Computed properties of SnHfSi2Se8 (Pmmm)

SnHfSi2Se8 was built from SnGeSi2O8 (Pmmm; itself made from SiO2 by substitution) by replacing Ge by Hf, then replacing O by Se.

Structure relaxed by PBE in the program VASP. Also run on that structure: r2SCAN (VASP). Relaxed separately: the machine-learned potential SevenNet-0.

Computing times, on virtual CPUs of a shared server
Method | k-points | One run
PBE (VASP) | 9×4×4 | 4.7 min on 2 CPUs
r2SCAN (VASP) | 9×4×4 | 6.6 min on 4 CPUs
HSE06 (VASP) | 5×2×2 | 5.6 min on 12 CPUs
SevenNet-0 | n/a | under 1 s on 1 CPU
One run is the wall time to compute the 12-atom cell from scratch, at fixed geometry with those k-points, plus any analysis of its bands, orbitals and charges, which differs between methods.

A machine-learned potential finds that this structure, once disturbed, distorts and gains at least 191 meV per atom. The density of states is a broadened average over interpolated bands, and can be 20% or more from the value at the Fermi level itself.

The crystal is orthorhombic (Pmmm). Its primitive cell in extended XYZ format, in Å:
12
Lattice="3.7798 0 0 0 8.7441 0 0 0 9.0823" pbc="T T T"
Se 0 0 2.775
Se 1.89 5.97 4.541
Se 0 0 6.308
Se 1.89 2.774 4.541
Se 0 4.372 7.423
Se 1.89 1.847 0
Se 0 4.372 1.659
Se 1.89 6.897 0
Si 1.89 4.372 0
Si 0 4.372 4.541
Hf 1.89 0 4.541
Sn 0 0 0

Method | Formation energy (eV/atom) | Volume per atom (Å³) | Density of states within 0.4 eV of E_F (states/eV per atom)
PBE | −0.317 | 25.01 | 0.33
SevenNet-0 | −0.342 | 27.15 | n/a
r2SCAN | n/a | n/a | 0.25

It has no band gap in PBE, and the states at the Fermi level are mainly Se p.

At 0 K, SevenNet-0 finds it unstable, with imaginary vibration at the zone centre (down to 171i cm⁻¹).